Fe4CoMn (Pm)

Fe4CoMn was derived from Fe4CoNi (Pm; itself made from Fe by substitution) by replacing Ni by Mn.

Structure relaxed by PBEsol in the program VASP. Relaxed separately: the machine-learned potential PET-OMat-S.

Computing times, on virtual CPUs of a shared server
Method | k-points | One run
PBEsol (VASP) | 15×9×6 | 2.5 min on 12 CPUs
PET-OMat-S | n/a | 1.2 s on 1 CPU
One run is the wall time to compute the 6-atom cell from scratch, at fixed geometry with those k-points, plus any analysis of its bands, orbitals and charges, which differs between methods.

The density of states is a broadened average over interpolated bands, and can be 20% or more from the value at the Fermi level itself. The formation energy's elemental references include antiferromagnetic fcc Mn. Bulk Fe4CoMn was computed with parallel spins. At its relaxed geometry under PBEsol, one antiparallel start ends about 200 meV per magnetic atom higher, and no other order was tried.

The crystal is monoclinic, Pm (No. 6), with a = 2.408 Å, b = 3.938 Å, c = 6.846 Å, β = 90.0°. Its sites are Fe 1a (0.005, 0, 0.001), 1b (0.332, 1/2, 0.168), 1b (0.000, 1/2, 0.499), 1b (0.667, 1/2, 0.832); Co 1a (0.331, 0, 0.667); Mn 1a (0.665, 0, 0.333).

Property | Method and value
Formation energy (eV/atom) | PBEsol gives 0.050, PET-OMat-S gives 0.029
Spin moment per atom (μB) | PBEsol gives 1.94
Volume per atom (Å³) | PBEsol gives 10.82, PET-OMat-S gives 11.32
Bulk modulus (GPa) | PET-OMat-S gives 162
Density of states at E_F (states/eV per atom) | PBEsol gives 1.18

It has no band gap in PBEsol, and the states at the Fermi level are mainly Fe d and Mn d.

At 0 K, PET-OMat-S finds no imaginary vibration in a supercell of 48 atoms. In PBEsol it is unstable against its elements.